Relaxed structures: HfSn3S3Se5

A uniaxial stress strained HfSn3S3Se5 along [11-20]. Positive strain is tensile. The atoms and the rest of the lattice relaxed, so that the only stress is the imposed one.

HfSn3S3Se5 (P3m1), relaxed in LDA (VASP):
{"group": "P3m1", "cell": {"a": 3.715, "c": 23.47}, "sites": [["Hf", "1a", 0, 0, 0.0042], ["S", "1b", "1/3", "2/3", 0.0613], ["S", "1b", "1/3", "2/3", 0.3149], ["S", "1c", "2/3", "1/3", 0.6846], ["Se", "1b", "1/3", "2/3", 0.5682], ["Se", "1b", "1/3", "2/3", 0.8149], ["Se", "1c", "2/3", "1/3", 0.1847], ["Se", "1c", "2/3", "1/3", 0.4311], ["Se", "1c", "2/3", "1/3", 0.937], ["Sn", "1a", 0, 0, 0.2529], ["Sn", "1a", 0, 0, 0.4996], ["Sn", "1a", 0, 0, 0.7467]]}

HfSn3S3Se5 (P3m1), +0.5% uniaxial strain along [11-20], relaxed in r2SCAN+D3(BJ) (our DFT code):
{"group": "Cm", "cell": {"a": 6.487, "b": 3.769, "c": 24.449, "beta": 90.06}, "sites": [["Hf", "2a", 0.4998, 0.5, 0.9954], ["S", "2a", 0.1665, 0.5, 0.3114], ["S", "2a", 0.3334, 0, 0.9401], ["S", "2a", 0.3336, 0, 0.6896], ["Se", "2a", 0.1664, 0.5, 0.0599], ["Se", "2a", 0.1667, 0.5, 0.5657], ["Se", "2a", 0.1672, 0.5, 0.8133], ["Se", "2a", 0.3328, 0, 0.1877], ["Se", "2a", 0.3334, 0, 0.4353], ["Sn", "2a", 0.0001, 0, 0.5005], ["Sn", "2a", 0.0005, 0, 0.7484], ["Sn", "2a", 0.4995, 0.5, 0.2526]]}

HfSn3S3Se5 (P3m1), +0.5% uniaxial strain along [11-20], relaxed in rVV10 (our DFT code):
{"group": "Cm", "cell": {"a": 6.626, "b": 3.849, "c": 24.078, "beta": 90.04}, "sites": [["Hf", "2a", 0.0001, 0, 0.9952], ["S", "2a", 0.1668, 0.5, 0.3152], ["S", "2a", 0.3331, 0, 0.6857], ["S", "2a", 0.3338, 0, 0.9393], ["Se", "2a", 0.1664, 0.5, 0.5684], ["Se", "2a", 0.1667, 0.5, 0.8144], ["Se", "2a", 0.1668, 0.5, 0.0615], ["Se", "2a", 0.3333, 0, 0.1864], ["Se", "2a", 0.3333, 0, 0.4326], ["Sn", "2a", 0.0001, 0, 0.7468], ["Sn", "2a", 0.4998, 0.5, 0.5005], ["Sn", "2a", 0.4999, 0.5, 0.254]]}

HfSn3S3Se5 (P3m1), +0.5% uniaxial strain along [11-20], relaxed in LDA (VASP):
{"group": "Cm", "cell": {"a": 6.427, "b": 3.733, "c": 23.426, "beta": 90.04}, "sites": [["Hf", "2a", 0.0001, 0, 0.9958], ["S", "2a", 0.1669, 0.5, 0.3155], ["S", "2a", 0.333, 0, 0.685], ["S", "2a", 0.3339, 0, 0.9388], ["Se", "2a", 0.1663, 0.5, 0.569], ["Se", "2a", 0.1663, 0.5, 0.8152], ["Se", "2a", 0.1666, 0.5, 0.063], ["Se", "2a", 0.3334, 0, 0.4318], ["Se", "2a", 0.3337, 0, 0.1852], ["Sn", "2a", 0.0002, 0, 0.2535], ["Sn", "2a", 0.4998, 0.5, 0.747], ["Sn", "2a", 0.4998, 0.5, 0.5004]]}

HfSn3S3Se5 (P3m1), +0.5% uniaxial strain along [11-20], relaxed in HSE06+D3(BJ) (our DFT code):
{"group": "Cm", "cell": {"a": 6.417, "b": 3.728, "c": 23.528, "beta": 90.06}, "sites": [["Hf", "2a", 0, 0, 0.9956], ["S", "2a", 0.1668, 0.5, 0.3135], ["S", "2a", 0.3332, 0, 0.6874], ["S", "2a", 0.3337, 0, 0.9375], ["Se", "2a", 0.1665, 0.5, 0.5678], ["Se", "2a", 0.1666, 0.5, 0.0631], ["Se", "2a", 0.1668, 0.5, 0.815], ["Se", "2a", 0.3333, 0, 0.1858], ["Se", "2a", 0.3333, 0, 0.4331], ["Sn", "2a", 0, 0, 0.7479], ["Sn", "2a", 0.4999, 0.5, 0.5004], ["Sn", "2a", 0.4999, 0.5, 0.2529]]}

HfSn3S3Se5 (P3m1), +1% uniaxial strain along [11-20], relaxed in r2SCAN+D3(BJ) (our DFT code):
{"group": "Cm", "cell": {"a": 6.48, "b": 3.787, "c": 24.415, "beta": 90.11}, "sites": [["Hf", "2a", 0.4998, 0.5, 0.9954], ["S", "2a", 0.1665, 0.5, 0.3114], ["S", "2a", 0.3335, 0, 0.6896], ["S", "2a", 0.3337, 0, 0.9401], ["Se", "2a", 0.1662, 0.5, 0.0599], ["Se", "2a", 0.1666, 0.5, 0.5657], ["Se", "2a", 0.1675, 0.5, 0.8132], ["Se", "2a", 0.3326, 0, 0.1877], ["Se", "2a", 0.3334, 0, 0.4353], ["Sn", "2a", 0, 0, 0.5005], ["Sn", "2a", 0.0007, 0, 0.7483], ["Sn", "2a", 0.4993, 0.5, 0.2527]]}

HfSn3S3Se5 (P3m1), +1% uniaxial strain along [11-20], relaxed in rVV10 (our DFT code):
{"group": "Cm", "cell": {"a": 6.618, "b": 3.868, "c": 24.033, "beta": 90.09}, "sites": [["Hf", "2a", 0, 0, 0.9951], ["S", "2a", 0.1667, 0.5, 0.3153], ["S", "2a", 0.3332, 0, 0.6856], ["S", "2a", 0.3341, 0, 0.9393], ["Se", "2a", 0.1663, 0.5, 0.5685], ["Se", "2a", 0.1667, 0.5, 0.0615], ["Se", "2a", 0.167, 0.5, 0.8143], ["Se", "2a", 0.3329, 0, 0.1865], ["Se", "2a", 0.3333, 0, 0.4325], ["Sn", "2a", 0.0004, 0, 0.7467], ["Sn", "2a", 0.4995, 0.5, 0.2541], ["Sn", "2a", 0.4998, 0.5, 0.5005]]}

HfSn3S3Se5 (P3m1), +1% uniaxial strain along [11-20], relaxed in LDA (VASP):
{"group": "Cm", "cell": {"a": 6.42, "b": 3.752, "c": 23.381, "beta": 90.1}, "sites": [["Hf", "2a", 0.5, 0.5, 0.9958], ["S", "2a", 0.1668, 0.5, 0.3156], ["S", "2a", 0.3331, 0, 0.6848], ["S", "2a", 0.3342, 0, 0.9388], ["Se", "2a", 0.1661, 0.5, 0.569], ["Se", "2a", 0.1664, 0.5, 0.8151], ["Se", "2a", 0.1665, 0.5, 0.063], ["Se", "2a", 0.3336, 0, 0.1853], ["Se", "2a", 0.3336, 0, 0.4318], ["Sn", "2a", 0.4998, 0.5, 0.5004], ["Sn", "2a", 0.5, 0.5, 0.7468], ["Sn", "2a", 0.5, 0.5, 0.2536]]}

HfSn3S3Se5 (P3m1), +1% uniaxial strain along [11-20], relaxed in HSE06+D3(BJ) (our DFT code):
{"group": "Cm", "cell": {"a": 6.41, "b": 3.746, "c": 23.494, "beta": 90.14}, "sites": [["Hf", "2a", 0.0001, 0, 0.9956], ["S", "2a", 0.1669, 0.5, 0.3135], ["S", "2a", 0.3331, 0, 0.6873], ["S", "2a", 0.3338, 0, 0.9376], ["Se", "2a", 0.1665, 0.5, 0.5678], ["Se", "2a", 0.1665, 0.5, 0.063], ["Se", "2a", 0.1671, 0.5, 0.8149], ["Se", "2a", 0.3329, 0, 0.1859], ["Se", "2a", 0.3333, 0, 0.4331], ["Sn", "2a", 0.0003, 0, 0.7478], ["Sn", "2a", 0.4997, 0.5, 0.253], ["Sn", "2a", 0.4999, 0.5, 0.5004]]}

HfSn3S3Se5 (P3m1), +1.5% uniaxial strain along [11-20], relaxed in r2SCAN+D3(BJ) (our DFT code):
{"group": "Cm", "cell": {"a": 6.473, "b": 3.806, "c": 24.38, "beta": 90.15}, "sites": [["Hf", "2a", 0.4998, 0.5, 0.9954], ["S", "2a", 0.1664, 0.5, 0.3115], ["S", "2a", 0.3336, 0, 0.6895], ["S", "2a", 0.334, 0, 0.9402], ["Se", "2a", 0.1661, 0.5, 0.0599], ["Se", "2a", 0.1666, 0.5, 0.5657], ["Se", "2a", 0.1679, 0.5, 0.8132], ["Se", "2a", 0.3322, 0, 0.1878], ["Se", "2a", 0.3334, 0, 0.4353], ["Sn", "2a", 0.0011, 0, 0.7482], ["Sn", "2a", 0.4989, 0.5, 0.2528], ["Sn", "2a", 0.5, 0.5, 0.5005]]}

HfSn3S3Se5 (P3m1), +1.5% uniaxial strain along [11-20], relaxed in rVV10 (our DFT code):
{"group": "Cm", "cell": {"a": 6.611, "b": 3.887, "c": 23.989, "beta": 90.12}, "sites": [["Hf", "2a", 0.4999, 0.5, 0.9951], ["S", "2a", 0.1668, 0.5, 0.3154], ["S", "2a", 0.3331, 0, 0.6854], ["S", "2a", 0.3344, 0, 0.9394], ["Se", "2a", 0.1662, 0.5, 0.5685], ["Se", "2a", 0.1665, 0.5, 0.0615], ["Se", "2a", 0.1673, 0.5, 0.8142], ["Se", "2a", 0.3327, 0, 0.1865], ["Se", "2a", 0.3334, 0, 0.4325], ["Sn", "2a", 0.0007, 0, 0.7466], ["Sn", "2a", 0.4993, 0.5, 0.2542], ["Sn", "2a", 0.4998, 0.5, 0.5005]]}

HfSn3S3Se5 (P3m1), +1.5% uniaxial strain along [11-20], relaxed in LDA (VASP):
{"group": "Cm", "cell": {"a": 6.412, "b": 3.77, "c": 23.335, "beta": 90.14}, "sites": [["Hf", "2a", 0.4998, 0.5, 0.9958], ["S", "2a", 0.1669, 0.5, 0.3158], ["S", "2a", 0.3331, 0, 0.6846], ["S", "2a", 0.3344, 0, 0.9389], ["Se", "2a", 0.166, 0.5, 0.5691], ["Se", "2a", 0.1662, 0.5, 0.063], ["Se", "2a", 0.1664, 0.5, 0.8149], ["Se", "2a", 0.3337, 0, 0.1854], ["Se", "2a", 0.3338, 0, 0.4318], ["Sn", "2a", 0, 0, 0.7467], ["Sn", "2a", 0.4999, 0.5, 0.5004], ["Sn", "2a", 0.5, 0.5, 0.2537]]}

HfSn3S3Se5 (P3m1), +1.5% uniaxial strain along [11-20], relaxed in HSE06+D3(BJ) (our DFT code):
{"group": "Cm", "cell": {"a": 6.402, "b": 3.765, "c": 23.461, "beta": 90.21}, "sites": [["Hf", "2a", 0.5, 0.5, 0.9956], ["S", "2a", 0.167, 0.5, 0.3136], ["S", "2a", 0.333, 0, 0.6873], ["S", "2a", 0.334, 0, 0.9377], ["Se", "2a", 0.1663, 0.5, 0.063], ["Se", "2a", 0.1665, 0.5, 0.5678], ["Se", "2a", 0.1674, 0.5, 0.8148], ["Se", "2a", 0.3326, 0, 0.186], ["Se", "2a", 0.3333, 0, 0.4331], ["Sn", "2a", 0.0005, 0, 0.7478], ["Sn", "2a", 0.4995, 0.5, 0.2531], ["Sn", "2a", 0.4999, 0.5, 0.5004]]}

HfSn3S3Se5 (P3m1), +1.5% uniaxial strain along [11-20], other dimensions held, relaxed in r2SCAN+D3(BJ) (our DFT code):
{"group": "Cm", "cell": {"a": 6.495, "b": 3.806, "c": 24.485, "beta": 90.0}, "sites": [["Hf", "2a", 0.4991, 0.5, 0.0046], ["S", "2a", 0.1664, 0.5, 0.6889], ["S", "2a", 0.3336, 0, 0.0595], ["S", "2a", 0.3342, 0, 0.3101], ["Se", "2a", 0.165, 0.5, 0.9405], ["Se", "2a", 0.1663, 0.5, 0.4346], ["Se", "2a", 0.1675, 0.5, 0.1871], ["Se", "2a", 0.3331, 0, 0.812], ["Se", "2a", 0.3339, 0, 0.5643], ["Sn", "2a", 0.0001, 0, 0.4995], ["Sn", "2a", 0.0012, 0, 0.2517], ["Sn", "2a", 0.4995, 0.5, 0.7473]]}

HfSn3S3Se5 (P3m1), +1.5% uniaxial strain along [11-20], other dimensions held, relaxed in rVV10 (our DFT code):
{"group": "Cm", "cell": {"a": 6.633, "b": 3.887, "c": 24.121, "beta": 90.0}, "sites": [["Hf", "2a", 0.0007, 0, 0.0048], ["S", "2a", 0.1664, 0.5, 0.6849], ["S", "2a", 0.333, 0, 0.3143], ["S", "2a", 0.3353, 0, 0.0602], ["Se", "2a", 0.1656, 0.5, 0.4319], ["Se", "2a", 0.1665, 0.5, 0.1862], ["Se", "2a", 0.167, 0.5, 0.9389], ["Se", "2a", 0.3331, 0, 0.8131], ["Se", "2a", 0.3334, 0, 0.5671], ["Sn", "2a", 0.0001, 0, 0.2535], ["Sn", "2a", 0.4993, 0.5, 0.7458], ["Sn", "2a", 0.4995, 0.5, 0.4995]]}

HfSn3S3Se5 (P3m1), +1.5% uniaxial strain along [11-20], other dimensions held, relaxed in LDA (VASP):
{"group": "Cm", "cell": {"a": 6.434, "b": 3.77, "c": 23.472, "beta": 90.0}, "sites": [["Hf", "2a", 0.0018, 0, 0.0041], ["S", "2a", 0.1663, 0.5, 0.6845], ["S", "2a", 0.3322, 0, 0.3151], ["S", "2a", 0.3366, 0, 0.0606], ["Se", "2a", 0.1648, 0.5, 0.1857], ["Se", "2a", 0.1651, 0.5, 0.4315], ["Se", "2a", 0.1678, 0.5, 0.9374], ["Se", "2a", 0.3335, 0, 0.5678], ["Se", "2a", 0.3339, 0, 0.814], ["Sn", "2a", 0.4988, 0.5, 0.2535], ["Sn", "2a", 0.4993, 0.5, 0.4997], ["Sn", "2a", 0.4998, 0.5, 0.7462]]}

HfSn3S3Se5 (P3m1), +1.5% uniaxial strain along [11-20], other dimensions held, relaxed in HSE06+D3(BJ) (our DFT code):
{"group": "Cm", "cell": {"a": 6.424, "b": 3.765, "c": 23.562, "beta": 90.0}, "sites": [["Hf", "2a", 0.001, 0, 0.0044], ["S", "2a", 0.1664, 0.5, 0.6868], ["S", "2a", 0.333, 0, 0.3124], ["S", "2a", 0.3351, 0, 0.062], ["Se", "2a", 0.1656, 0.5, 0.4326], ["Se", "2a", 0.1663, 0.5, 0.1855], ["Se", "2a", 0.1664, 0.5, 0.9374], ["Se", "2a", 0.3334, 0, 0.8137], ["Se", "2a", 0.3335, 0, 0.5666], ["Sn", "2a", 0.4996, 0.5, 0.4996], ["Sn", "2a", 0.4997, 0.5, 0.747], ["Sn", "2a", 0.4999, 0.5, 0.2522]]}
